VRuNb2O8 (Immm)

This crystal was built from TiNbO4 (Cmmm; itself made from NbO2 by substitution) by replacing Ti by Ru, then replacing 50% of the Ru by V in an ordered pattern.

The geometry is from PBEsol (GPAW, 800 eV cutoff) under symmetry constraints. Values from the machine-learned potential MACE-MPA-0 follow a separate relaxation.

Computing times, on virtual CPUs of a shared server
Method | k-points | One run
PBEsol (GPAW) | 7×7×7 | 7 min on 8 CPUs
r2SCAN (VASP) | 7×7×7 | not given
MACE-MPA-0 | n/a | under 1 s on 1 CPU
One run is the wall time to compute the 12-atom cell from scratch, at fixed geometry with those k-points, plus any analysis of its bands, orbitals and charges, which differs between methods.

PBEsol often misses the gap of magnetic compounds like this one. The spins were started parallel, and another order may lie lower.

The crystal is orthorhombic (Immm). Its primitive cell in POSCAR format:
VRuNb2O8
1.0
-3.3185 3.3386 -2.9515
3.3185 -3.3386 -2.9515
-3.3185 -3.3386 -2.9515
O V Ru Nb
8 1 1 2
Direct
0.2006 0.5 0.2994
0.7011 0 0.2989
0.7592 0.5592 0.2
0.2408 0.0408 0.2
0.7994 0.5 0.7006
0.2989 0 0.7011
0.7592 0.9592 0.8
0.2408 0.4408 0.8
0 0 0
0.5 0.5 0
0.7509 0.2509 0.5
0.2491 0.7491 0.5

At 0 K, MACE-MPA-0 finds it unstable, with imaginary vibration at the zone centre (down to 90i cm⁻¹). Its PBEsol energy of mixing from RuNbO4 and VNbO4 in the Cmmm structure is −9 meV/atom.

Volume per atom (Å³): MACE-MPA-0 gives 11.54